Computed properties of BaSO4 (I41/amd)

BaSO4 was modelled from CaSO4 (I41/amd) by replacing Ca by Ba.

We optimised the atoms and lattice with plane-wave r2SCAN in VASP, keeping the symmetry. We then ran the hybrid HSE06 (Quantum ESPRESSO) on the result. For comparison we relaxed it with PBEsol (VASP) and the machine-learned potential PET-OMat-S.

Computing times, on virtual CPUs of a shared Intel Xeon server
Method | k-points | One run
r2SCAN (VASP) | 5×5×5 | not given
PBEsol (VASP) | 5×5×5 | not given
mBJ (VASP) | 5×5×5 | not given
HSE06 (Quantum ESPRESSO) | 3×3×3 | 6.9 min on 16 CPUs
HSEsol (VASP) | 3×3×3 | not given
HSE06+BSE (VASP) | 4×4×4 | not given
PET-OMat-S | n/a | under 1 s on 1 CPU
One run is the wall time to compute the 12-atom cell from scratch, at fixed geometry with those k-points, plus any analysis of its bands, orbitals and charges, which differs between methods. The time of a method with +BSE in its name includes its semilocal bands and screening, but not the run whose gap it borrows.

The formation energy's elemental references include the S8 molecule.

Tetragonal, I41/amd (No. 141, origin choice 1), with a = 7.551 Å, c = 6.757 Å
O 16h (0.342, 0, 0.121)
S 4b (0, 0, 1/2)
Ba 4a (0, 0, 0)

Property | Method and value
Band gap (eV) | r2SCAN gives 6.18, HSE06 gives 7.27, PBEsol gives 5.52
Formation energy (eV/atom) | r2SCAN gives −2.409, PBEsol gives −2.313
Volume per atom (Å³) | r2SCAN gives 16.05, PBEsol gives 15.84, PET-OMat-S gives 16.77
Mean static permittivity | PBEsol gives 7.6
Bulk modulus (GPa) | PET-OMat-S gives 52
Harmonic-mean electron mass (m_e) | r2SCAN gives 0.534, PBEsol gives 0.521
Long-wavelength refractive index | PBEsol gives 1.66
Highest TO phonon at Γ (cm⁻¹) | r2SCAN gives 1086, PBEsol gives 1069, PET-OMat-S gives 1045

In r2SCAN the gap is direct; the valence edge is mainly O p. Excitons were added by the Bethe-Salpeter equation (HSE06+BSE, in VASP), on PBEsol bands moved rigidly to the gap of HSE06. In tests, such excitons' binding energies lay up to 35% above those of published calculations. The ions are held still. In a polar crystal their screening weakens the real binding, at times severalfold if it is well under 1 eV. The equation's k-mesh and limited bands can put its refractive index 5% off, or 10% near the absorption edge. HSE06's gap is often 1 to 3 eV too narrow in a wide-gap crystal, and about 1 eV in a thin film, which puts the excitons too low by as much, and an index up to 15% too high. In HSE06+BSE, the lowest direct exciton's binding energy is 1.08 eV and the mean refractive index at 589 nm is 1.71. The binding energy counts from the smallest direct gap, and that exciton is dark or weak.

A sample of this composition has been made, with a cell that fits Pnma (Antao, 2012).

At 0 K, r2SCAN finds a vibration that is very soft or unstable.